Relaxed structures: ZrMoS4

In ZrMoS4, every Mo atom was replaced by Ta, Re or Pt. Each began in the structure of ZrMoS4, and the atoms and the lattice relaxed within its symmetry.

ZrTaS4 (Cm), relaxed in rVV10 (our DFT code):
{"group": "Cm", "cell": {"a": 12.419, "b": 3.461, "c": 6.048, "beta": 99.55}, "sites": [["S", "2a", 0.1271, 0, 0.6982], ["S", "2a", 0.1306, 0.5, 0.2241], ["S", "2a", 0.3686, 0, 0.1343], ["S", "2a", 0.3727, 0.5, 0.612], ["Ta", "2a", 0.4991, 0, 0.4939], ["Zr", "2a", 0.4998, 0.5, 0.0034]]}

ZrTaS4 (Cm), relaxed in HSE06+D3(BJ) (our DFT code):
{"group": "Cm", "cell": {"a": 11.967, "b": 3.358, "c": 5.948, "beta": 99.77}, "sites": [["S", "2a", 0.1302, 0, 0.3859], ["S", "2a", 0.1339, 0.5, 0.8638], ["S", "2a", 0.3669, 0, 0.7731], ["S", "2a", 0.3699, 0.5, 0.2984], ["Ta", "2a", 0.0006, 0.5, 0.5114], ["Zr", "2a", 0.0005, 0, 0.0013]]}

ZrReS4 (Cm), relaxed in rVV10 (our DFT code):
{"group": "Cm", "cell": {"a": 12.387, "b": 3.349, "c": 5.888, "beta": 99.68}, "sites": [["Re", "2a", 0.4996, 0, 0.4941], ["S", "2a", 0.1251, 0, 0.6921], ["S", "2a", 0.1314, 0.5, 0.2303], ["S", "2a", 0.3674, 0, 0.1363], ["S", "2a", 0.375, 0.5, 0.6043], ["Zr", "2a", 0.4995, 0.5, 0.009]]}

ZrReS4 (Cm), relaxed in HSE06+D3(BJ) (our DFT code):
{"group": "Cm", "cell": {"a": 11.917, "b": 3.245, "c": 5.732, "beta": 99.63}, "sites": [["Re", "2a", 0.0004, 0.5, 0.5063], ["S", "2a", 0.1276, 0, 0.3967], ["S", "2a", 0.136, 0.5, 0.8632], ["S", "2a", 0.3653, 0, 0.7682], ["S", "2a", 0.3722, 0.5, 0.3088], ["Zr", "2a", 0.0005, 0, 0.9907]]}

ZrPtS4 (Cm), relaxed in rVV10 (our DFT code):
{"group": "Cm", "cell": {"a": 12.021, "b": 3.61, "c": 5.777, "beta": 99.21}, "sites": [["Pt", "2a", 0.4996, 0, 0.5124], ["S", "2a", 0.1301, 0, 0.695], ["S", "2a", 0.1316, 0.5, 0.2176], ["S", "2a", 0.3646, 0, 0.1256], ["S", "2a", 0.3728, 0.5, 0.6085], ["Zr", "2a", 0.4994, 0.5, 0.0069]]}

ZrPtS4 (Cm), relaxed in optB86b-vdW (VASP):
{"group": "Cm", "cell": {"a": 12.008, "b": 3.556, "c": 5.648, "beta": 98.78}, "sites": [["Pt", "2a", 0.0004, 0.5, 0.4886], ["S", "2a", 0.1262, 0, 0.3915], ["S", "2a", 0.1358, 0.5, 0.8723], ["S", "2a", 0.3677, 0, 0.7832], ["S", "2a", 0.3712, 0.5, 0.308], ["Zr", "2a", 0.0006, 0, 0.9904]]}

ZrPtS4 (Cm), relaxed in HSE06+D3(BJ) (our DFT code):
{"group": "Cm", "cell": {"a": 11.676, "b": 3.51, "c": 5.603, "beta": 99.23}, "sites": [["Pt", "2a", 0.0003, 0.5, 0.4869], ["S", "2a", 0.1281, 0, 0.3953], ["S", "2a", 0.1363, 0.5, 0.8704], ["S", "2a", 0.3675, 0, 0.7786], ["S", "2a", 0.3692, 0.5, 0.3083], ["Zr", "2a", 0.0006, 0, 0.9943]]}
